Hexagonal CaNi2Zn3 from first principles

The starting structure is Materials Project mp-542953.

Method
VASP relaxed the atoms and the lattice in PBE, with PBE PAW potentials (Ca_pv, Ni_pv, Zn), a 520 eV cutoff, Gaussian smearing of 0.1 eV and 4×4×7 k-points along the computed cell's own vectors. The spins are collinear and spin–orbit coupling is left out, so no moment has an orbital part. An atom's moment is the part within a sphere round it, so the atoms' moments needn't add up to the cell's.

Computing times, on virtual CPUs of a shared Intel Xeon server
Method | k-points | Work | Runs | Total CPU time
PBE (VASP) | 4×4×7 | 1 cell of 18 atoms, relaxed | 4 | 2.3 h
A total includes any relaxation, mostly from another method's geometry, and further runs for band edges, spin states, other properties or references, whose cells and meshes can differ.

The PBE formation energy is against the pure elements, each relaxed by the same method, and has no fitted corrections. In a test on known compounds, such values lay typically 0.05 eV per atom from measured enthalpies, and over 0.18 in one case of ten. It doesn't show whether the crystal is stable against other compounds.

Structure
The crystal is hexagonal (P6/mmm). Its 18-atom cell in POSCAR format:
CaNi2Zn3
1.0
9.0354 0 0
-4.5177 7.8249 0
0 0 4.0526
Ca Ni Zn
3 6 9
Direct
0 0 0.5
0.3333 0.6667 0
0.6667 0.3333 0
0.1824 0.3648 0.5
0.8176 0.1824 0.5
0.3648 0.1824 0.5
0.6352 0.8176 0.5
0.1824 0.8176 0.5
0.8176 0.6352 0.5
0.5 0 0.5
0.5 0.5 0.5
0 0.5 0.5
0.2919 0 0
0.2919 0.2919 0
0 0.7081 0
0 0.2919 0
0.7081 0.7081 0
0.7081 0 0

Spin moments in μB, in the same order of atoms:
PBE: 0.00 0.00 0.00 0.00 0.00 0.00 0.00 0.00 0.00 0.00 0.00 0.00 0.00 0.00 0.00 0.00 0.00 0.00

Results
Property | Method and value
Net spin moment of the 18-atom cell | PBE gives 0.00 μB
Formation energy | PBE gives −0.313 eV/atom
Volume | PBE gives 15.92 Å³ per atom

In PBE the state given has no atom with a moment of 0.1 μB or more, and no gap or one of under 0.1 eV. Its spins started with sizes of 1.5 μB on Ni. The crystal was first relaxed from a start with parallel spins, and two other patterns of signs were then tried at that geometry. Both ended with much the same moments as the first. An order that wasn't tried may lie lower. The relaxation kept the symmetry of the atoms and their starting spins. Any distortions of under 0.02 Å were then averaged out.

Experiment
The measured lattice constant a is 8.9814 Å at 298 K (Stojanovic et al., 2007), while PBE gives 9.035 Å. The measured lattice constant c is 4.0665 Å at 298 K (Stojanovic et al., 2007), while PBE gives 4.053 Å.